Computed properties of Co2Ni3Cu2 (Cm)

The starting structure is that of Co (Fm-3m), with 3/7 of the Co replaced by Ni and 2/7 of the Co replaced by Cu in one ordered arrangement.

The geometry is from PBEsol (420 eV cutoff) under symmetry constraints. Single-point runs followed with r2SCAN. Values from the machine-learned potential PET-OMat-S follow a separate relaxation.

Computing times, on virtual CPUs of a shared Intel Xeon (Granite Rapids) server
Method | k-points | One run
PBEsol | 16×16×5 | 2.3 min on 16 CPUs
r2SCAN | 16×16×5 | 3.9 min on 8 CPUs
PET-OMat-S | n/a | under 1 s on 1 CPU
One run is the wall time to compute the 7-atom cell from scratch, at fixed geometry with those k-points, plus any analysis of its bands, orbitals and charges, which differs between methods.

The density of states is a broadened average over interpolated bands, and can be 20% or more from the value at the Fermi level itself. Bulk Co2Ni3Cu2 was computed with parallel spins. At its relaxed geometry under PBEsol, the lower of two antiparallel starts ends within 15 meV per magnetic atom, so the true order is left open. The k-mesh alone can make changes of about 3% in the density of states, so its trend here is hardly resolved.

data_Co2Ni3Cu2
_symmetry_space_group_name_H-M 'Cm'
_symmetry_Int_Tables_number 8
_cell_length_a 8.198
_cell_length_b 2.46
_cell_length_c 7.427
_cell_angle_alpha 90
_cell_angle_beta 95.86
_cell_angle_gamma 90
loop_
_atom_site_label
_atom_site_fract_x
_atom_site_fract_y
_atom_site_fract_z
Co1 0.5728 0 0.2857
Co2 0.1438 0 0.5595
Ni1 0.9979 0 0.0066
Ni2 0.2852 0 0.1473
Ni3 0.8582 0 0.4279
Cu1 0.4297 0 0.7146
Cu2 0.7124 0 0.8583

Property | PBEsol | PET-OMat-S | r2SCAN
Formation energy (eV/atom) | 0.052 | 0.049 | n/a
Spin moment per atom (μB) | 0.68 | n/a | 0.79
Volume per atom (Å³) | 10.64 | 11.07 | n/a
Bulk modulus (GPa) | n/a | 180 | n/a
Density of states at E_F (states/eV per atom) | 1.11 | n/a | 0.89

It has no band gap in PBEsol, and the states at the Fermi level are mainly Ni d and Co d.

At 0 K, PET-OMat-S finds no imaginary vibration in a supercell of 28 atoms. In PBEsol it is unstable against its elements.